Relaxed structures: Ca3PbO

In Ca3PbO, every Pb atom was replaced by Si, Ge or Sn. Each began in the structure of Ca3PbO, and the atoms and the lattice relaxed within its symmetry.

Ca3PbO (Pm-3m), relaxed in AM05 (ABINIT):
{"group": "Pm-3m", "cell": {"a": 4.813}, "sites": [["Ca", "3c", 0, 0.5, 0.5], ["O", "1b", 0.5, 0.5, 0.5], ["Pb", "1a", 0, 0, 0]]}

Ca3PbO (Pm-3m), relaxed in MS2 (GPAW):
{"group": "Pm-3m", "cell": {"a": 4.849}, "sites": [["Ca", "3c", 0, 0.5, 0.5], ["O", "1b", 0.5, 0.5, 0.5], ["Pb", "1a", 0, 0, 0]]}

Ca3SiO (Pm-3m), relaxed in MS2 (GPAW):
{"group": "Pm-3m", "cell": {"a": 4.705}, "sites": [["Ca", "3c", 0, 0.5, 0.5], ["O", "1b", 0.5, 0.5, 0.5], ["Si", "1a", 0, 0, 0]]}

Ca3SnO (Pm-3m), relaxed in MS2 (GPAW):
{"group": "Pm-3m", "cell": {"a": 4.83}, "sites": [["Ca", "3c", 0, 0.5, 0.5], ["O", "1b", 0.5, 0.5, 0.5], ["Sn", "1a", 0, 0, 0]]}

Ca3GeO (Pm-3m), held on the lattice of Ca3PbO, relaxed in r2SCAN (VASP):
{"group": "Pm-3m", "cell": {"a": 4.846}, "sites": [["Ca", "3c", 0, 0.5, 0.5], ["Ge", "1a", 0, 0, 0], ["O", "1b", 0.5, 0.5, 0.5]]}

Ca3GeO (Pm-3m), held on the lattice of Ca3PbO, relaxed in MS2 (GPAW):
{"group": "Pm-3m", "cell": {"a": 4.849}, "sites": [["Ca", "3c", 0, 0.5, 0.5], ["Ge", "1a", 0, 0, 0], ["O", "1b", 0.5, 0.5, 0.5]]}

Ca3GeO (Pm-3m), held on the lattice of Ca3PbO, relaxed in LDA (SIESTA):
{"group": "Pm-3m", "cell": {"a": 4.734}, "sites": [["Ca", "3c", 0, 0.5, 0.5], ["Ge", "1a", 0, 0, 0], ["O", "1b", 0.5, 0.5, 0.5]]}
